Magnetic moments of SrPdFeF6 (P-31c)

The starting structure is that of LiSrNiF6 (P-31c), with Ni replaced by Fe, and Li replaced by Pd.

Method
VASP relaxed the atoms and the lattice in PBE+U, with PBE PAW potentials (F, Fe_pv, Sr_sv, Pd), a 520 eV cutoff, Gaussian smearing of 0.05 eV, U = 5.3 eV on Fe d and 5×5×2 k-points along the computed cell's own vectors. r2SCAN was run once at that geometry, with no U, from the same starting spins. The spins are collinear and spin–orbit coupling is left out, so no moment has an orbital part. An atom's moment is the part within a sphere round it, so the atoms' moments needn't add up to the cell's. In a test, such moments on V to Ni lay typically 0.2 to 0.4 μB from measured ordered moments. In a test, a search of spin orders like the one below ended with antiparallel spins for three in four known antiferromagnets, and with parallel ones for seven in eight ferromagnets.

Computing times, on virtual CPUs of a shared Intel Xeon server
Method | k-points | Work | Runs | Total CPU time
PBE+U (VASP) | 5×5×2 | 1 cell of 18 atoms, relaxed | 7 | 5.5 h
r2SCAN (VASP) | 5×5×2 | 1 cell of 18 atoms, fixed geometry | 1 | 2.2 h
A total includes any relaxation, mostly from another method's geometry, and further runs for band edges, spin states, other properties or references, whose cells and meshes can differ.

A machine-learned potential finds that the relaxed structure, once disturbed, distorts and gains about 18 meV per atom or more. In a metal, r2SCAN tends to overstate moments. The PBE+U formation energy is against the pure elements, each relaxed by the same method but with no U on Fe. It includes the fitted corrections of Wang et al. (2021) that the Materials Project uses: −0.462 eV for each F and −2.256 eV for each Fe. In a test on known compounds, such values lay typically 0.05 eV per atom from measured enthalpies, and over 0.18 in one case of ten. It doesn't show whether the crystal is stable against other compounds.

Structure
The crystal is trigonal (P-31c). Its 18-atom cell in fractional coordinates:
a, b, c = 5.75, 5.75, 10.167 Å; α, β, γ = 90°, 90°, 120°
F 0.3789 0.0602 0.1392
F 0.6211 0.6813 0.6392
F 0.3187 0.9398 0.6392
F 0.0602 0.3789 0.6392
F 0.9398 0.6211 0.3608
F 0.9398 0.3187 0.1392
F 0.6813 0.6211 0.1392
F 0.6813 0.0602 0.3608
F 0.0602 0.6813 0.8608
F 0.3789 0.3187 0.3608
F 0.6211 0.9398 0.8608
F 0.3187 0.3789 0.8608
Fe 0.6667 0.3333 0.25
Fe 0.3333 0.6667 0.75
Sr 0 0 0
Sr 0 0 0.5
Pd 0.3333 0.6667 0.25
Pd 0.6667 0.3333 0.75

Spin moments in μB, in the same order of atoms:
PBE+U: 0.06 0.06 0.06 0.06 0.06 0.06 0.06 0.06 0.06 0.06 0.06 0.06 4.42 4.42 0.01 0.01 −0.85 −0.85
r2SCAN: 0.06 0.06 0.06 0.06 0.06 0.06 0.06 0.06 0.06 0.06 0.06 0.06 4.23 4.23 0.01 0.01 −1.00 −1.00

Results
Property | Method and value
Net spin moment of the 18-atom cell | PBE+U gives 8.00 μB, r2SCAN gives 7.43 μB
Formation energy | PBE+U gives −2.688 eV/atom
Volume | PBE+U gives 16.17 Å³ per atom

In PBE+U the state given has antiparallel spins that don't cancel, and no gap or one of under 0.1 eV. Its spins started with sizes of 5 μB on Fe. The crystal was first relaxed from a start with parallel spins, and one other pattern of signs was then tried at that geometry. The first state is the one given. The other had antiparallel spins that cancel, and lay within 1 meV per atom of Fe of it, above or below. So small a difference leaves the true order open. The relaxation kept the symmetry of the atoms and their starting spins. Any distortions of under 0.02 Å were then averaged out. r2SCAN reached another spin state than PBE+U did.